Relaxed structures: Y2CdSe4

The crystal structure of Y2CdSe4 at 1.5 GPa was changed from P3m1 to Fd-3m or P-6m2. The composition was held, and the atoms and the lattice relaxed at 1.5 GPa within each structure's symmetry.

Y2CdSe4 (P3m1), at 1.5 GPa, relaxed in revPBE (GPAW):
{"group": "P3m1", "cell": {"a": 4.708, "c": 12.294}, "sites": [["Cd", "1b", "1/3", "2/3", 0.8], ["Se", "1b", "1/3", "2/3", 0.0068], ["Se", "1b", "1/3", "2/3", 0.4761], ["Se", "1c", "2/3", "1/3", 0.2688], ["Se", "1c", "2/3", "1/3", 0.7314], ["Y", "1b", "1/3", "2/3", 0.2097], ["Y", "1c", "2/3", "1/3", 0.5073]]}

Y2CdSe4 (Fd-3m), at 1.5 GPa, relaxed in PBEsol (VASP):
{"group": "Fd-3m", "origin": 2, "cell": {"a": 11.526}, "sites": [["Cd", "8b", 0.125, 0.125, 0.625], ["Se", "32e", 0.0061, 0.0061, 0.2439], ["Y", "16c", 0, 0, 0]]}

Y2CdSe4 (P-6m2), at 1.5 GPa, relaxed in PBEsol (VASP):
{"group": "P-6m2", "cell": {"a": 4.759, "c": 11.087}, "sites": [["Cd", "1f", "2/3", "1/3", 0.5], ["Se", "1c", "1/3", "2/3", 0], ["Se", "1d", "1/3", "2/3", 0.5], ["Se", "2i", "2/3", "1/3", 0.2528], ["Y", "2h", "1/3", "2/3", 0.2322]]}

Y2CdSe4 (P-6m2), at 1.5 GPa, relaxed in revPBE (GPAW):
{"group": "P-6m2", "cell": {"a": 4.851, "c": 11.314}, "sites": [["Cd", "1f", "2/3", "1/3", 0.5], ["Se", "1c", "1/3", "2/3", 0], ["Se", "1d", "1/3", "2/3", 0.5], ["Se", "2i", "2/3", "1/3", 0.2538], ["Y", "2h", "1/3", "2/3", 0.23]]}
